Computed properties of Sc4TiMnCu6 (P-3m1)

Sc4TiMnCu6 was built from Sc2MnNi3 (P63/mmc) by replacing 50% of the Mn by Ti in an ordered pattern, then replacing Ni by Cu.

r2SCAN: meta-GGA DFT (VASP), gave the structure
PBEsol: plane-wave DFT (Quantum ESPRESSO), relaxed for itself
PET-OMat-S: machine-learned potential, relaxed for itself

Computing times, on virtual CPUs of a shared Intel Xeon server
Method | k-points | One run
r2SCAN (VASP) | 8×8×4 | not given
PBEsol (Quantum ESPRESSO) | 8×8×4 | 6.2 min on 16 CPUs
PET-OMat-S | n/a | under 1 s on 1 CPU
PBEsol+DMFT (w2dynamics) | 8×8×4 | not given
One run is the wall time to compute the 12-atom cell from scratch, at fixed geometry with those k-points, plus any analysis of its bands, orbitals and charges, which differs between methods. DMFT's k-points and times are for primitive cells, which can have fewer atoms, and one run covers its bands and all the iterations of its loop.

r2SCAN tends to overstate a metal's moments. The formation energy's elemental references include antiferromagnetic fcc Mn. The density of states is a broadened average over interpolated bands, and can be 20% or more from the value at the Fermi level itself. The spins were started parallel, and another order may lie lower.

data_Sc4TiMnCu6
_symmetry_space_group_name_H-M 'P-3m1'
_symmetry_Int_Tables_number 164
_cell_length_a 5.154
_cell_length_b 5.154
_cell_length_c 8.261
_cell_angle_alpha 90
_cell_angle_beta 90
_cell_angle_gamma 120
loop_
_atom_site_label
_atom_site_fract_x
_atom_site_fract_y
_atom_site_fract_z
Sc1 0.3333 0.6667 0.0518
Sc2 0.3333 0.6667 0.4289
Ti1 0 0 0
Mn1 0 0 0.5
Cu1 0.343 0.1715 0.2533

At 0 K, PET-OMat-S finds no imaginary vibration in a supercell of 48 atoms.

Formation energy (eV/atom): r2SCAN gives −0.159, PBEsol gives −0.145, PET-OMat-S gives −0.152
Spin moment per atom (μB): r2SCAN gives 0.37, PBEsol gives 0.08
Volume per atom (Å³): r2SCAN gives 15.84, PBEsol gives 15.05, PET-OMat-S gives 15.76
Bulk modulus (GPa): PET-OMat-S gives 93
Density of states within 0.4 eV of E_F (states/eV per atom): r2SCAN gives 0.87, PBEsol gives 0.98

It has no band gap in r2SCAN. Dynamical mean-field theory (PBEsol+DMFT in w2dynamics; U = 6 eV and J = 0.76 eV on Mn d; U = 3.7 eV and J = 0.57 eV on Ti d) describes the paramagnet at 600 K. Such results depend on U and J. The paramagnet is a metal whose carriers scatter off the localised d electrons of Mn, so no mass enhancement is given. It has unscreened d moments of up to 3.1 μB.